Crystal record: Ca2AgMg (Amm2)

Ca2AgMg was derived from Sr2AgZn (Amm2) by replacing Zn by Mg, then replacing Sr by Ca.

We optimised the atoms and lattice with plane-wave PBEsol in our DFT code, keeping the symmetry. For comparison we relaxed it with the hybrid HSE06 (our DFT code), the machine-learned potential SevenNet-l3i5 and r2SCAN (our DFT code).

Computing times, on virtual CPUs of a shared AMD EPYC server
Method | k-points | One run
PBEsol (our DFT code) | 9×9×9 | 45 s on 1 CPU
r2SCAN (our DFT code) | 9×9×9 | 51 s on 1 CPU
MS-PBEl (VASP) | 9×9×9 | not given
HSE06 (our DFT code) | 7×7×7 | 50 s on 4 CPUs
SevenNet-l3i5 | n/a | under 1 s on 1 CPU
One run is the wall time to compute the 4-atom cell from scratch, at fixed geometry with those k-points, plus any analysis of its bands, orbitals and charges, which differs between methods.

The Fermi velocity is from interpolated bands, which at times puts it 10 to 20% too low. HSE06 tends to make a metal's bands too wide and its moments too large, so a GGA is often nearer to measurement. The density of states is a broadened average over interpolated bands, and can be 20% or more from the value at the Fermi level itself.

data_Ca2AgMg
_symmetry_space_group_name_H-M 'Amm2'
_symmetry_Int_Tables_number 38
_cell_length_a 4.621
_cell_length_b 4.198
_cell_length_c 11.812
_cell_angle_alpha 90
_cell_angle_beta 90
_cell_angle_gamma 90
loop_
_atom_site_label
_atom_site_fract_x
_atom_site_fract_y
_atom_site_fract_z
Mg1 0.5 0 0.5783
Ca1 0 0 0.9911
Ca2 0.5 0 0.2899
Ag1 0 0 0.7111

At 0 K, PBEsol finds no imaginary vibration at the zone centre, though SevenNet-l3i5 finds it unstable, with imaginary vibration in a supercell of 32 atoms (down to 41i cm⁻¹).

Property | PBEsol | HSE06 | SevenNet-l3i5 | r2SCAN
Formation energy (eV/atom) | −0.153 | −0.142 | −0.185 | −0.144
Volume per atom (Å³) | 28.64 | 30.60 | 29.69 | 29.83
Bulk modulus (GPa) | 30 | 26 | 29 | 29
Density of states at E_F (states/eV per atom) | 0.72 | 0.60 | n/a | 0.68
Shear modulus (GPa) | 12 | 9 | 9 | 11
Debye temperature from elasticity (K) | 211 | 192 | 188 | 211
Highest phonon at Γ (cm⁻¹) | 239 | 226 | 197 | 237
Mean Fermi velocity (10⁵ m/s) | 4.9 | 5.9 | n/a | 5.4

It has no band gap in PBEsol. It has none in HSE06 either.